Relaxed structures from a DFT study of N on O's site in NbO2 (I41/a)

They can include metastable forms and reference structures, such as a clean host or a free molecule. Learned potentials proposed many of the starting structures, and made any amorphous part.

A periodic cell (NNb32O63, charge -1), relaxed in r2SCAN:
96
Lattice="-6.8629 -6.8629 -2.9952 -6.8629 6.8629 -2.9952 0 0 -11.981" pbc="T T T"
O -12.023 0.187 -16.464
O -7.039 -5.111 -15.004
O -10.637 -1.725 -15.002
O -10.093 1.758 -15.011
O -7.024 1.732 -14.877
Nb -8.724 -1.707 -14.803
Nb -5.153 -1.593 -13.65
N -11.945 0.362 -13.55
Nb -8.605 1.877 -13.645
Nb -5.132 4.99 -13.622
O -5.143 0.335 -13.47
O -5.139 3.068 -13.468
O -8.583 3.806 -13.462
O -5.116 -3.587 -13.383
O -8.59 -3.26 -13.431
O -8.6 -0.157 -13.433
Nb -12.015 -1.521 -13.279
Nb -1.85 -1.703 -12.152
Nb -5.333 -5.179 -12.116
Nb -8.439 -1.707 -12.142
O -7.26 -5.128 -11.994
O -6.503 -1.723 -11.959
O -3.767 -1.71 -11.964
O -7.241 1.718 -12.007
O -3.27 1.718 -12.044
O -9.936 1.76 -11.965
O -6.485 5.144 -12.003
O -10.451 -1.768 -11.92
Nb -11.869 1.605 -11.88
Nb -5.311 1.709 -11.822
Nb -8.411 5.154 -11.822
Nb -1.738 1.583 -10.66
O -5.15 0.153 -10.551
O -5.132 -3.81 -10.502
O -8.572 -3.063 -10.499
O -8.58 -0.348 -10.491
O -1.714 -0.341 -10.468
O -5.135 3.236 -10.52
O -8.555 3.605 -10.529
O -11.993 0.152 -10.382
Nb -8.586 -4.99 -10.329
Nb -5.137 -1.88 -10.325
Nb -8.58 1.581 -10.319
Nb -5.017 1.702 -9.162
O -7.052 -5.118 -8.996
O -10.631 -1.732 -8.985
O -6.687 -1.733 -9.037
O -3.592 -1.72 -9.032
O -10.127 1.703 -8.962
O -3.091 1.702 -8.971
O -7.039 1.708 -8.929
O -6.714 5.112 -8.889
Nb -8.709 -1.718 -8.816
Nb -5.129 -1.614 -7.653
Nb -8.596 1.88 -7.651
Nb -5.135 4.991 -7.644
O -5.165 -3.635 -7.483
O -8.585 -0.167 -7.451
O -1.704 -0.157 -7.543
O -5.151 0.318 -7.464
O -12.015 0.36 -7.495
O -5.147 3.054 -7.478
O -8.604 3.802 -7.46
O -8.585 -3.261 -7.417
Nb -12.006 -1.567 -7.311
Nb -5.314 -5.144 -6.162
Nb -1.834 -1.703 -6.166
Nb -8.416 -1.701 -6.148
O -3.271 1.727 -6.052
O -7.239 -5.165 -5.979
O -6.489 -1.728 -5.967
O -3.771 -1.744 -5.976
O -9.939 1.72 -5.987
O -7.233 1.712 -6.038
O -6.489 5.158 -6.001
O -10.461 -1.7 -5.943
Nb -5.302 1.707 -5.839
Nb -11.864 1.754 -5.822
Nb -8.418 5.162 -5.831
Nb -1.744 1.585 -4.659
O -5.131 -3.81 -4.538
O -8.59 -3.056 -4.518
O -8.564 -0.339 -4.507
O -1.737 -0.338 -4.472
O -5.144 0.157 -4.543
O -5.161 3.27 -4.546
O -8.54 3.612 -4.541
Nb -8.585 -4.981 -4.337
Nb -5.133 -1.868 -4.328
Nb -8.54 1.586 -4.328
Nb -5.02 1.708 -3.172
O -6.701 -1.738 -3.055
O -3.595 -1.712 -3.025
O -3.098 1.719 -2.969
O -6.687 5.145 -2.932
O -1.705 -0.159 -1.54

A periodic cell (NNb32O63, charge +1), relaxed in r2SCAN:
96
Lattice="-6.8629 -6.8629 -2.9952 -6.8629 6.8629 -2.9952 0 0 -11.981" pbc="T T T"
O -12.04 0.212 -16.527
O -7.049 -5.142 -15.013
O -10.628 -1.751 -15.014
O -10.137 1.732 -14.961
O -7.046 1.768 -14.983
O -6.752 5.12 -14.913
Nb -8.71 -1.73 -14.803
Nb -8.6 1.868 -13.66
Nb -5.136 5.006 -13.682
Nb -5.152 -1.508 -13.61
O -5.165 -3.604 -13.499
N -11.973 0.321 -13.532
O -5.161 0.417 -13.525
O -8.575 -3.272 -13.396
O -8.613 -0.167 -13.436
O -8.619 3.786 -13.442
Nb -11.997 -1.622 -13.327
O -5.167 3.049 -13.288
Nb -5.312 -5.15 -12.215
Nb -1.849 -1.699 -12.153
Nb -8.434 -1.713 -12.137
Nb -11.871 1.56 -12.098
O -7.219 -5.147 -11.952
O -3.807 -1.727 -11.96
O -7.23 1.686 -12.04
O -3.282 1.696 -12.023
O -6.486 5.139 -12.014
O -10.469 -1.727 -11.902
O -6.491 -1.714 -11.945
O -9.925 1.749 -11.911
Nb -5.305 1.659 -11.774
Nb -8.406 5.14 -11.808
Nb -12.004 -1.644 -10.6
Nb -1.735 1.573 -10.644
O -5.143 -3.84 -10.5
O -8.575 -3.077 -10.516
O -5.15 0.131 -10.482
O -12.005 0.36 -10.461
O -5.168 3.198 -10.52
O -8.519 -0.374 -10.426
O -1.756 -0.348 -10.438
Nb -8.543 1.562 -10.36
O -8.499 3.609 -10.436
Nb -8.585 -5.003 -10.299
Nb -5.131 -1.868 -10.306
Nb -5.01 1.681 -9.106
O -6.662 -1.809 -8.995
O -3.605 -1.785 -9
O -10.642 -1.709 -8.982
O -10.099 1.669 -9.048
O -7.031 -5.112 -8.93
O -7.018 1.716 -8.877
O -3.092 1.721 -8.941
O -6.674 5.141 -8.906
Nb -8.709 -1.769 -8.813
Nb -8.597 1.866 -7.658
Nb -5.127 -1.9 -7.609
O -1.701 -0.154 -7.558
O -8.524 -0.189 -7.52
O -5.123 0.178 -7.548
O -12.029 0.251 -7.461
O -5.15 3.169 -7.515
O -8.593 3.784 -7.482
O -5.131 -3.816 -7.418
O -8.552 -3.267 -7.358
Nb -5.297 1.652 -6.263
Nb -1.835 -1.674 -6.156
Nb -8.44 -1.688 -6.136
O -7.185 -5.179 -6.003
O -10.418 -1.663 -5.96
O -6.47 -1.675 -5.963
O -9.936 1.682 -6.039
O -7.216 1.688 -5.983
O -3.286 1.695 -5.957
O -6.508 5.174 -6.011
O -3.778 -1.702 -5.946
Nb -11.868 1.743 -5.92
Nb -5.283 -5.124 -5.766
Nb -8.448 5.156 -5.839
O -5.186 3.091 -4.761
Nb -1.732 1.596 -4.651
O -8.625 3.607 -4.563
O -5.157 -3.644 -4.498
O -8.558 -3.074 -4.518
O -8.571 -0.344 -4.476
O -1.732 -0.342 -4.46
O -5.165 0.447 -4.513
Nb -8.603 -5.006 -4.323
Nb -5.15 -1.501 -4.342
Nb -8.596 1.584 -4.345
Nb -5.157 5.034 -4.293
O -6.674 -1.713 -3.05
O -3.641 -1.694 -3.036
O -3.138 1.773 -2.991
Nb -5.033 2.095 -3.039
O -1.743 -0.158 -1.576

A periodic cell (NNb32O63, atomic moments summing to 0.9 μB), relaxed in r2SCAN:
96
Lattice="-6.8629 -6.8629 -2.9952 -6.8629 6.8629 -2.9952 0 0 -11.981" pbc="T T T"
O -12.046 0.272 -16.549
O -10.617 -1.742 -14.996
O -10.11 1.751 -14.979
O -7.048 -5.132 -14.921
O -7.023 1.776 -14.945
Nb -8.698 -1.733 -14.81
N -11.968 0.34 -13.701
Nb -5.134 5.033 -13.673
Nb -5.132 -1.515 -13.612
Nb -8.602 1.865 -13.632
O -5.133 -3.61 -13.519
O -5.151 0.414 -13.508
O -8.626 3.798 -13.452
O -8.561 -3.272 -13.406
O -8.597 -0.177 -13.442
Nb -11.997 -1.572 -13.312
O -5.159 3.068 -13.269
Nb -5.31 -5.153 -12.213
Nb -1.84 -1.691 -12.157
Nb -8.43 -1.715 -12.131
O -7.226 -5.15 -11.956
O -6.48 -1.74 -11.954
O -3.796 -1.725 -11.951
Nb -11.887 1.329 -12.024
O -9.975 1.691 -11.959
O -7.231 1.686 -12.005
O -3.28 1.706 -12.024
O -6.505 5.147 -12
O -10.447 -1.814 -11.947
Nb -8.421 5.156 -11.835
Nb -5.314 1.655 -11.75
Nb -1.747 1.585 -10.651
Nb -11.994 -1.623 -10.634
O -8.571 3.594 -10.564
O -5.161 -3.892 -10.489
O -8.553 -3.076 -10.487
O -8.585 -0.348 -10.506
O -5.161 0.128 -10.465
O -5.185 3.183 -10.484
O -1.758 -0.346 -10.447
Nb -8.575 -4.999 -10.307
Nb -5.132 -1.96 -10.326
O -12.021 0.347 -10.295
Nb -8.595 1.589 -10.306
Nb -4.996 1.669 -9.084
O -7.032 -5.177 -8.961
O -3.639 -1.752 -8.991
O -10.622 -1.709 -9.004
O -6.669 -1.746 -9.047
O -10.151 1.715 -9.024
O -7.046 1.725 -8.937
O -3.077 1.709 -8.936
O -6.705 5.074 -8.935
Nb -8.689 -1.71 -8.809
Nb -8.608 1.861 -7.656
Nb -5.159 -1.944 -7.617
O -5.17 -3.839 -7.465
O -1.715 -0.181 -7.528
O -5.182 0.178 -7.546
O -5.164 3.16 -7.534
O -8.562 -3.26 -7.431
O -8.547 -0.152 -7.446
O -12.039 0.225 -7.436
O -8.624 3.786 -7.443
Nb -5.295 1.658 -6.27
Nb -8.432 -1.699 -6.152
Nb -1.832 -1.738 -6.16
Nb -11.846 1.784 -6.068
O -7.219 -5.146 -6.009
O -3.786 -1.706 -5.981
O -9.926 1.709 -5.953
O -7.205 1.727 -5.976
O -3.267 1.696 -5.969
O -6.492 5.156 -6.009
O -10.404 -1.665 -5.927
O -6.471 -1.675 -5.949
Nb -8.422 5.154 -5.835
Nb -5.309 -5.106 -5.738
O -5.153 3.082 -4.743
Nb -1.731 1.577 -4.644
O -5.151 -3.555 -4.476
O -8.539 -3.075 -4.517
O -1.719 -0.361 -4.489
O -8.532 -0.349 -4.48
O -5.152 0.48 -4.505
O -8.583 3.616 -4.544
Nb -8.584 -5.003 -4.313
Nb -5.135 -1.469 -4.336
Nb -8.556 1.58 -4.319
Nb -5.132 5.036 -4.296
O -6.661 -1.674 -3.035
O -3.614 -1.64 -3.029
O -3.119 1.769 -2.983
Nb -5.021 2.116 -3.016
O -6.739 5.121 -2.942
O -1.707 -0.148 -1.572

A periodic cell (NNb32O63, charge -1), relaxed in r2SCAN:
96
Lattice="-6.8629 -6.8629 -2.9952 -6.8629 6.8629 -2.9952 0 0 -11.981" pbc="T T T"
O -12.008 0.168 -16.442
O -7.038 -5.12 -15.014
O -10.626 -1.707 -14.99
O -10.121 1.696 -14.965
O -7.03 1.74 -14.902
Nb -8.704 -1.717 -14.803
Nb -5.128 -1.578 -13.651
Nb -8.599 1.87 -13.64
Nb -5.127 4.99 -13.635
O -12.011 0.332 -13.517
O -5.155 0.346 -13.464
O -5.131 3.068 -13.464
O -8.669 3.811 -13.455
O -5.169 -3.598 -13.401
O -8.567 -3.263 -13.404
O -8.576 -0.169 -13.436
Nb -12.019 -1.589 -13.285
Nb -1.809 -1.705 -12.174
Nb -5.318 -5.161 -12.139
Nb -8.387 -1.7 -12.122
O -7.246 -5.184 -11.979
O -10.443 -1.718 -11.977
O -6.462 -1.707 -11.982
O -3.749 -1.714 -12.023
O -9.956 1.704 -12.009
O -7.244 1.721 -12.008
O -3.268 1.726 -12.039
O -6.528 5.159 -11.997
Nb -11.883 1.692 -11.819
Nb -5.314 1.708 -11.831
Nb -8.45 5.16 -11.841
Nb -1.734 1.589 -10.667
O -5.153 3.274 -10.577
O -8.593 3.607 -10.559
O -5.116 -3.826 -10.523
O -8.611 -3.068 -10.517
O -8.615 -0.328 -10.516
O -1.781 -0.347 -10.466
O -5.091 0.187 -10.527
O -12.012 0.162 -10.439
Nb -8.597 -4.984 -10.339
Nb -5.071 -1.886 -10.344
Nb -8.604 1.585 -10.316
N -6.621 -1.701 -9.226
Nb -5.02 1.734 -9.17
O -7.038 -5.158 -9.068
O -10.606 -1.716 -8.975
O -3.095 1.734 -8.985
O -7.042 1.754 -8.954
O -3.727 -1.709 -8.881
O -10.14 1.729 -8.939
O -6.688 5.122 -8.905
Nb -8.547 -1.706 -8.775
Nb -8.59 1.86 -7.652
Nb -5.378 -1.581 -7.578
Nb -5.084 4.983 -7.632
O -5.173 -3.626 -7.488
O -1.745 -0.173 -7.54
O -12.024 0.353 -7.47
O -5.167 0.351 -7.509
O -5.136 3.051 -7.468
O -8.593 3.809 -7.461
O -8.577 -3.301 -7.409
Nb -11.972 -1.577 -7.356
O -8.617 -0.119 -7.404
Nb -5.303 -5.155 -6.154
Nb -8.428 -1.708 -6.171
Nb -1.867 -1.715 -6.16
O -7.232 -5.167 -5.968
O -10.458 -1.719 -5.966
O -3.781 -1.729 -5.984
O -7.225 1.713 -6.016
O -3.264 1.701 -6.043
O -9.95 1.764 -5.974
O -6.449 5.157 -6.018
O -6.475 -1.725 -5.862
Nb -11.871 1.723 -5.815
Nb -5.298 1.699 -5.836
Nb -8.379 5.157 -5.85
Nb -1.716 1.593 -4.67
O -8.526 3.606 -4.555
O -5.136 -3.809 -4.512
O -8.583 -3.063 -4.514
O -8.558 -0.34 -4.502
O -1.709 -0.35 -4.482
O -5.14 0.154 -4.537
O -5.175 3.246 -4.527
Nb -8.585 -4.985 -4.342
Nb -5.098 -1.886 -4.296
Nb -8.566 1.579 -4.324
Nb -5.011 1.698 -3.169
O -6.682 -1.734 -3.045
O -3.561 -1.705 -2.994
O -3.09 1.694 -2.974
O -6.68 5.128 -2.921
O -1.684 -0.164 -1.553

A periodic cell (NNb32O63, charge +1), relaxed in r2SCAN:
96
Lattice="-6.8629 -6.8629 -2.9952 -6.8629 6.8629 -2.9952 0 0 -11.981" pbc="T T T"
O -11.95 0.15 -16.4
Nb -8.755 -1.719 -15.117
O -7.076 1.73 -14.954
O -10.676 -1.791 -14.881
O -6.704 -1.684 -14.86
O -10.102 1.744 -14.906
O -8.504 -3.237 -13.602
Nb -5.131 -1.559 -13.591
O -12.073 0.299 -13.641
Nb -8.575 1.907 -13.618
Nb -5.144 5.019 -13.604
O -8.588 -0.257 -13.531
O -5.167 3.062 -13.455
O -8.594 3.832 -13.527
O -5.118 -3.566 -13.441
O -5.167 0.404 -13.444
Nb -12.045 -1.663 -13.255
Nb -8.456 -1.771 -12.293
Nb -5.263 -5.133 -12.166
O -7.206 -5.111 -11.987
O -10.408 -1.83 -11.972
Nb -1.83 -1.37 -11.998
Nb -11.898 1.345 -11.956
O -9.993 1.633 -12.009
O -7.217 1.726 -12.041
O -3.29 1.717 -12.046
O -6.532 5.062 -11.963
O -6.497 -1.699 -11.941
O -3.755 -1.622 -11.945
Nb -5.268 1.708 -11.81
Nb -8.478 5.111 -11.749
O -8.569 -0.387 -10.771
Nb -1.685 1.571 -10.705
Nb -11.968 -1.646 -10.642
O -8.525 -3.01 -10.501
O -8.595 3.572 -10.456
Nb -8.558 -4.954 -10.391
O -5.16 -3.86 -10.406
O -5.112 0.363 -10.433
O -5.168 3.085 -10.411
Nb -5.198 -1.938 -10.326
O -1.662 -0.371 -10.285
Nb -8.57 1.552 -10.307
O -12.071 0.31 -10.239
O -3.64 -1.73 -9.088
O -3.062 1.759 -9.068
O -7.072 -5.171 -8.978
O -10.601 -1.671 -8.958
Nb -8.593 -1.375 -9.049
O -10.155 1.72 -9.028
O -6.961 1.654 -9.038
N -6.623 -1.682 -8.877
O -6.738 5.138 -8.872
Nb -4.995 1.7 -8.743
Nb -8.558 1.552 -7.708
Nb -8.63 -4.972 -7.637
Nb -5.097 -1.824 -7.608
O -8.58 3.624 -7.565
O -5.103 -3.85 -7.543
O -8.616 -3.07 -7.52
O -1.717 -0.177 -7.501
O -11.985 0.376 -7.506
O -5.148 3.162 -7.454
O -5.055 0.249 -7.438
Nb -11.98 -1.588 -7.349
O -8.595 -0.387 -7.298
Nb -8.422 5.095 -6.291
O -7.231 -5.114 -6.074
Nb -1.876 -1.723 -6.115
O -9.919 1.744 -6.071
O -3.262 1.776 -6.131
O -10.471 -1.782 -6.03
O -6.495 -1.829 -6.004
O -7.203 1.744 -6.042
O -6.519 5.137 -5.966
Nb -5.286 -5.011 -5.908
Nb -8.438 -1.755 -5.779
O -3.814 -1.781 -5.845
Nb -11.853 1.714 -5.785
Nb -5.262 1.739 -5.812
O -8.542 -3.277 -4.467
O -8.567 -0.173 -4.511
O -1.769 -0.246 -4.517
O -5.218 0.2 -4.498
O -5.19 3.268 -4.481
O -8.581 3.846 -4.509
O -5.197 -3.742 -4.407
Nb -8.602 1.907 -4.4
Nb -5.184 -1.756 -4.274
O -6.957 -5.233 -3.074
Nb -5.023 1.737 -3.13
O -3.616 -1.725 -2.966
O -3.101 1.702 -2.951
O -6.677 5.185 -2.973
O -1.701 -0.406 -1.746
Nb -1.699 1.547 -1.323

A periodic cell (NNb32O63, charge +3), relaxed in r2SCAN:
96
Lattice="-6.8629 -6.8629 -2.9952 -6.8629 6.8629 -2.9952 0 0 -11.981" pbc="T T T"
O -12.049 0.136 -16.575
Nb -8.604 5.041 -15.079
O -10.596 -1.68 -14.998
O -10.191 1.702 -15.007
O -7.043 1.662 -14.959
Nb -8.608 -1.645 -14.786
Nb -8.622 1.849 -13.727
Nb -5.122 -1.571 -13.623
O -5.126 3.08 -13.56
O -5.239 -3.606 -13.461
O -8.52 -3.239 -13.514
O -11.992 0.368 -13.491
O -8.624 -0.134 -13.378
O -5.138 0.346 -13.403
O -8.611 3.799 -13.395
Nb -11.997 -1.618 -13.309
Nb -5.207 4.993 -13.283
Nb -5.324 -5.183 -12.229
O -7.226 1.78 -12.171
O -3.676 -1.83 -12.069
Nb -8.424 -1.71 -12.11
Nb -11.835 1.751 -12.061
O -6.483 -1.704 -11.959
O -7.261 -5.178 -11.889
O -10.489 -1.602 -11.882
O -3.22 1.738 -11.948
O -9.899 1.765 -11.918
O -6.613 5.155 -11.924
Nb -5.266 1.733 -11.796
O -5.095 -3.83 -10.54
O -8.666 -3.062 -10.531
O -1.663 -0.385 -10.542
O -5.065 0.145 -10.546
O -11.967 0.396 -10.501
Nb -8.324 1.587 -10.503
Nb -1.683 1.577 -10.525
O -5.131 3.319 -10.531
Nb -5.076 -1.789 -10.397
O -8.498 -0.315 -10.396
O -8.442 3.652 -10.401
Nb -8.627 -4.975 -10.318
N -6.594 -1.865 -9.216
Nb -5.155 1.724 -9.176
O -9.963 1.766 -9.078
O -7.05 -5.136 -8.973
O -10.635 -1.721 -8.97
O -3.126 1.704 -9.033
O -6.623 5.269 -8.906
Nb -8.497 -1.751 -8.757
O -3.787 -1.818 -8.844
Nb -1.778 -1.714 -8.791
O -7.156 1.733 -8.782
O -11.909 0.342 -7.553
Nb -8.736 1.863 -7.572
Nb -5.115 5.043 -7.583
O -5.178 -3.816 -7.506
Nb -5.441 -1.626 -7.525
O -1.752 -0.168 -7.525
O -5.244 0.268 -7.543
O -5.162 3.132 -7.507
O -8.546 3.84 -7.463
Nb -11.853 -1.65 -7.394
O -8.692 -0.144 -7.433
O -8.719 -3.299 -7.321
Nb -8.466 -1.703 -6.123
Nb -1.899 -1.665 -6.11
O -7.251 1.695 -6.054
O -3.316 1.663 -6.075
O -7.207 -5.167 -5.981
Nb -5.292 -5.158 -6.003
O -3.814 -1.754 -6.04
O -10.002 1.808 -5.994
O -10.628 -1.735 -5.917
Nb -5.327 1.705 -5.878
Nb -8.395 5.202 -5.866
O -6.411 5.246 -5.943
O -6.52 -1.848 -5.834
O -5.16 0.148 -4.65
Nb -1.768 1.628 -4.689
O -8.424 3.628 -4.664
O -5.066 -3.772 -4.579
O -8.606 -0.313 -4.54
O -5.125 3.204 -4.532
Nb -8.668 -5 -4.379
O -8.634 -3.079 -4.436
O -1.73 -0.335 -4.448
Nb -8.612 1.635 -4.368
Nb -5.08 -1.793 -4.286
O -7.091 -5.123 -3.184
Nb -5.055 1.641 -3.154
O -6.659 -1.677 -3.069
O -6.464 5.077 -3.016
Nb -5.157 -5.139 -2.862
O -3.55 -1.718 -2.945
O -3.114 1.57 -2.943
O -1.636 -0.246 -1.404

A periodic cell (NNb32O63, atomic moments summing to 0.9 μB), relaxed in r2SCAN:
96
Lattice="-6.8629 -6.8629 -2.9952 -6.8629 6.8629 -2.9952 0 0 -11.981" pbc="T T T"
O -12.022 0.164 -16.449
O -7.035 -5.132 -15.037
O -10.633 -1.704 -15.002
O -10.125 1.7 -14.958
O -7.037 1.749 -14.913
Nb -8.714 -1.717 -14.814
Nb -5.151 -1.581 -13.633
Nb -8.6 1.873 -13.641
Nb -5.15 4.986 -13.631
O -8.562 -0.167 -13.453
O -12.002 0.324 -13.519
O -5.157 0.347 -13.467
O -5.142 3.063 -13.471
O -8.68 3.818 -13.464
O -5.171 -3.604 -13.401
O -8.548 -3.26 -13.417
Nb -12.01 -1.598 -13.288
Nb -1.822 -1.702 -12.178
Nb -5.315 -5.172 -12.139
Nb -8.411 -1.698 -12.139
O -7.245 -5.189 -11.968
O -10.434 -1.723 -11.954
O -3.77 -1.698 -11.998
O -9.952 1.68 -12.007
O -7.246 1.729 -12.01
O -3.265 1.727 -12.03
O -6.542 5.163 -11.984
O -6.467 -1.707 -11.945
Nb -8.455 5.163 -11.852
Nb -11.877 1.668 -11.806
Nb -5.314 1.7 -11.833
Nb -1.723 1.59 -10.666
O -5.152 3.279 -10.607
O -8.621 3.609 -10.577
O -5.123 -3.831 -10.501
O -8.57 -3.067 -10.509
O -8.578 -0.329 -10.505
O -1.785 -0.347 -10.473
O -5.108 0.199 -10.498
Nb -5.083 -1.895 -10.364
O -12.009 0.152 -10.405
Nb -8.593 -4.987 -10.335
Nb -8.593 1.59 -10.316
Nb -5.01 1.757 -9.165
O -7.036 -5.185 -9.061
N -6.562 -1.697 -9.111
O -10.594 -1.72 -8.978
O -3.085 1.755 -8.987
O -3.763 -1.698 -8.911
O -10.134 1.728 -8.942
O -7.037 1.776 -8.95
O -6.693 5.123 -8.918
Nb -8.579 -1.708 -8.812
Nb -8.589 1.87 -7.655
Nb -5.092 4.995 -7.637
O -5.143 -3.624 -7.513
Nb -5.338 -1.565 -7.509
O -1.767 -0.178 -7.543
O -12.016 0.348 -7.495
O -5.148 0.36 -7.529
O -8.611 3.811 -7.467
O -8.608 -3.28 -7.426
O -8.625 -0.145 -7.434
O -5.13 3.062 -7.448
Nb -11.975 -1.578 -7.348
Nb -5.303 -5.149 -6.158
Nb -8.472 -1.706 -6.157
Nb -1.854 -1.717 -6.17
O -7.234 -5.148 -5.982
O -3.786 -1.732 -5.99
O -9.953 1.746 -5.994
O -7.229 1.7 -6.025
O -3.263 1.694 -6.041
O -6.461 5.145 -6.005
O -10.467 -1.724 -5.933
O -6.504 -1.739 -5.882
Nb -8.388 5.158 -5.859
Nb -11.874 1.723 -5.823
Nb -5.297 1.702 -5.836
Nb -1.718 1.585 -4.673
O -8.553 3.609 -4.562
O -5.141 -3.801 -4.522
O -8.581 -3.064 -4.52
O -1.736 -0.353 -4.488
O -8.563 -0.337 -4.512
O -5.151 0.15 -4.547
O -5.165 3.252 -4.541
Nb -8.592 -4.99 -4.344
Nb -5.107 -1.88 -4.288
Nb -8.577 1.584 -4.33
Nb -5.016 1.695 -3.174
O -6.686 -1.726 -3.049
O -3.586 -1.711 -2.972
O -3.095 1.7 -2.98
O -6.694 5.134 -2.944
O -1.691 -0.165 -1.564

A periodic cell (NNb32O63, charge +2, atomic moments summing to 1 μB), relaxed in r2SCAN:
96
Lattice="-6.8629 -6.8629 -2.9952 -6.8629 6.8629 -2.9952 0 0 -11.981" pbc="T T T"
O -11.949 0.146 -16.396
Nb -8.752 -1.718 -15.096
O -10.672 -1.794 -14.876
O -6.687 -1.682 -14.885
O -10.099 1.733 -14.908
O -7.073 1.747 -14.948
O -8.488 -3.238 -13.589
Nb -5.123 -1.56 -13.612
O -12.077 0.295 -13.639
Nb -8.576 1.898 -13.621
Nb -5.128 5.019 -13.604
O -8.572 -0.258 -13.514
O -8.631 3.839 -13.515
O -5.11 -3.566 -13.438
O -5.163 0.404 -13.445
O -5.162 3.071 -13.449
Nb -12.037 -1.667 -13.252
Nb -8.456 -1.777 -12.275
Nb -5.258 -5.138 -12.169
O -7.207 -5.13 -11.985
O -10.404 -1.823 -11.965
Nb -1.823 -1.375 -12.019
Nb -11.903 1.338 -11.954
O -9.998 1.626 -12.01
O -7.222 1.739 -12.037
O -3.282 1.719 -12.04
O -6.535 5.063 -11.965
O -6.478 -1.709 -11.946
O -3.757 -1.604 -11.942
Nb -5.269 1.705 -11.815
Nb -8.454 5.102 -11.777
O -8.556 -0.392 -10.749
Nb -1.684 1.568 -10.7
Nb -11.973 -1.65 -10.65
O -8.52 -3.012 -10.494
O -8.635 3.594 -10.473
Nb -8.56 -4.953 -10.392
O -5.149 -3.863 -10.414
Nb -5.176 -1.952 -10.381
O -5.109 0.368 -10.436
O -5.17 3.085 -10.413
O -1.735 -0.383 -10.288
Nb -8.579 1.553 -10.31
O -12.07 0.308 -10.243
O -6.975 1.67 -9.051
O -3.065 1.761 -9.064
O -7.081 -5.182 -8.988
O -10.595 -1.653 -8.974
N -6.58 -1.666 -8.964
O -3.72 -1.741 -8.973
Nb -8.633 -1.372 -9.024
O -10.165 1.733 -9.035
O -6.739 5.131 -8.889
Nb -4.997 1.697 -8.751
Nb -8.56 1.561 -7.716
Nb -8.634 -4.969 -7.634
Nb -5.198 -1.82 -7.576
O -8.591 3.626 -7.575
O -5.148 -3.85 -7.545
O -8.602 -3.052 -7.531
O -1.728 -0.207 -7.519
O -11.979 0.37 -7.511
O -5.148 3.16 -7.461
O -5.104 0.259 -7.437
Nb -12.002 -1.586 -7.347
O -8.532 -0.384 -7.291
Nb -8.42 5.102 -6.299
O -7.238 -5.116 -6.076
Nb -1.873 -1.72 -6.098
O -9.912 1.732 -6.074
O -3.261 1.766 -6.14
O -10.472 -1.762 -6.049
O -6.509 -1.827 -5.985
O -7.206 1.757 -6.041
O -6.518 5.136 -5.968
Nb -5.29 -5.011 -5.906
O -3.82 -1.765 -5.909
Nb -8.48 -1.756 -5.759
Nb -11.851 1.711 -5.789
Nb -5.262 1.744 -5.812
O -8.525 -3.273 -4.45
O -8.564 -0.176 -4.495
O -1.771 -0.237 -4.533
O -5.208 0.203 -4.501
O -5.172 3.28 -4.494
O -8.58 3.852 -4.498
O -5.188 -3.739 -4.408
Nb -8.597 1.911 -4.409
Nb -5.169 -1.753 -4.284
O -6.951 -5.238 -3.072
Nb -5.019 1.743 -3.133
O -3.605 -1.728 -2.973
O -6.678 5.198 -2.951
O -3.095 1.718 -2.947
O -1.703 -0.4 -1.757
Nb -1.695 1.55 -1.319
